Relaxed structures: MgSnSeTe

A uniaxial stress strained MgSnSeTe along [110]. Positive strain is tensile. Indices refer to the conventional cell of the ordered crystal (P4/mmm). The atoms and the rest of the lattice relaxed, so that the only stress is the imposed one.

MgSnSeTe (P4/mmm), unstable to distortion according to a learned potential, relaxed in PBE (GPAW):
{"group": "P4/mmm", "cell": {"a": 4.226, "c": 6.107}, "sites": [["Mg", "1a", 0, 0, 0], ["Se", "1b", 0, 0, 0.5], ["Sn", "1d", 0.5, 0.5, 0.5], ["Te", "1c", 0.5, 0.5, 0]]}

MgSnSeTe (P4/mmm), -1.5% uniaxial strain along [110], relaxed in PBE (GPAW):
{"group": "Cmmm", "cell": {"a": 5.887, "b": 5.996, "c": 6.116}, "sites": [["Mg", "2a", 0, 0, 0], ["Se", "2d", 0, 0, 0.5], ["Sn", "2c", 0, 0.5, 0.5], ["Te", "2b", 0, 0.5, 0]]}

MgSnSeTe (P4/mmm), -0.75% uniaxial strain along [110], relaxed in PBE (GPAW):
{"group": "Cmmm", "cell": {"a": 5.932, "b": 5.986, "c": 6.112}, "sites": [["Mg", "2a", 0, 0, 0], ["Se", "2d", 0, 0, 0.5], ["Sn", "2c", 0, 0.5, 0.5], ["Te", "2b", 0, 0.5, 0]]}

MgSnSeTe (P4/mmm), +0.75% uniaxial strain along [110], relaxed in PBE (GPAW):
{"group": "Cmmm", "cell": {"a": 5.967, "b": 6.021, "c": 6.102}, "sites": [["Mg", "2a", 0, 0, 0], ["Se", "2d", 0, 0, 0.5], ["Sn", "2c", 0, 0.5, 0.5], ["Te", "2b", 0, 0.5, 0]]}

MgSnSeTe (P4/mmm), +1.5% uniaxial strain along [110], relaxed in PBE (GPAW):
{"group": "Cmmm", "cell": {"a": 5.958, "b": 6.066, "c": 6.097}, "sites": [["Mg", "2a", 0, 0, 0], ["Se", "2d", 0, 0, 0.5], ["Sn", "2c", 0, 0.5, 0.5], ["Te", "2b", 0, 0.5, 0]]}

MgSnSeTe (P4/mmm), +1.5% uniaxial strain along [110], other dimensions held, relaxed in PBE (GPAW):
{"group": "Cmmm", "cell": {"a": 5.976, "b": 6.066, "c": 6.107}, "sites": [["Mg", "2a", 0, 0, 0], ["Se", "2d", 0, 0, 0.5], ["Sn", "2c", 0, 0.5, 0.5], ["Te", "2b", 0, 0.5, 0]]}
